Tetragonal Sr3CaZr4O12 from first principles

This crystal was modelled from SrZrO3 (I4/mcm) by replacing 25% of the Sr by Ca in an ordered pattern.

We optimised the atoms and lattice with plane-wave HSE06 in VASP, keeping the symmetry. We then ran TPSS (VASP) on the result. For comparison we relaxed it with r2SCAN (VASP) and the machine-learned potential MACE-MPA-0+D3(BJ).

Computing times, on virtual CPUs of a shared Intel Xeon server
Method | k-points | One run
HSE06 (VASP) | 3×3×2 | 20 min on 16 CPUs
r2SCAN (VASP) | 4×4×3 | 4.9 min on 2 CPUs
TPSS (VASP) | 4×4×3 | 11 min on 2 CPUs
TM (VASP) | 4×4×3 | 74 s on 8 CPUs
r2SCAN0 (VASP) | 2×2×2 | 5 min on 16 CPUs
MACE-MPA-0+D3(BJ) | n/a | under 1 s on 1 CPU
One run is the wall time to compute the 20-atom cell from scratch, at fixed geometry with those k-points, plus any analysis of its bands, orbitals and charges, which differs between methods. Semilocal runs correct the energies, forces and stresses of HSE06 (VASP) for a coarse k-mesh, and a single run's time leaves them out.

A machine-learned potential finds that this structure, once disturbed, distorts and gains at least 13 meV per atom. The HSE06 k-mesh is coarse, which can put its gap about 0.05 eV off.

The crystal is tetragonal (P-42m). Its primitive cell in extended XYZ format, in Å:
20
Lattice="0 5.7384 0 5.7384 0 0 0 0 -8.3123" pbc="T T T"
O 0 0 -6.234
O 2.869 2.869 -2.078
O 0 0 -2.078
O 2.869 2.869 -6.234
O 1.074 3.944 -8.235
O 3.959 1.09 -4.137
O 1.779 4.649 -4.137
O 4.664 1.795 -8.235
O 1.779 1.09 -0.019
O 4.664 3.944 -4.233
O 1.074 1.795 -4.233
O 3.959 4.649 -0.019
Ca 0 2.869 -6.234
Sr 2.869 0 -2.078
Sr 2.869 0 -6.234
Sr 0 2.869 -2.078
Zr 0 0 -8.297
Zr 2.869 2.869 -4.171
Zr 0 0 -4.171
Zr 2.869 2.869 -8.297

Ca has 4 O at 2.51 Å.

At 0 K, MACE-MPA-0+D3(BJ) finds it unstable, with imaginary vibration at the zone centre (down to 125i cm⁻¹).

Method | Band gap (eV) | Formation energy (eV/atom) | Volume per atom (Å³) | Harmonic-mean electron mass (m_e)
HSE06 | 5.30 | −3.445 | 13.69 | n/a
r2SCAN | 4.27 | −3.618 | 13.77 | 0.747
MACE-MPA-0+D3(BJ) | n/a | −3.466 | 13.97 | n/a
TPSS | 3.88 | n/a | n/a | n/a

In HSE06 the gap is indirect; the conduction edge is mainly Zr d.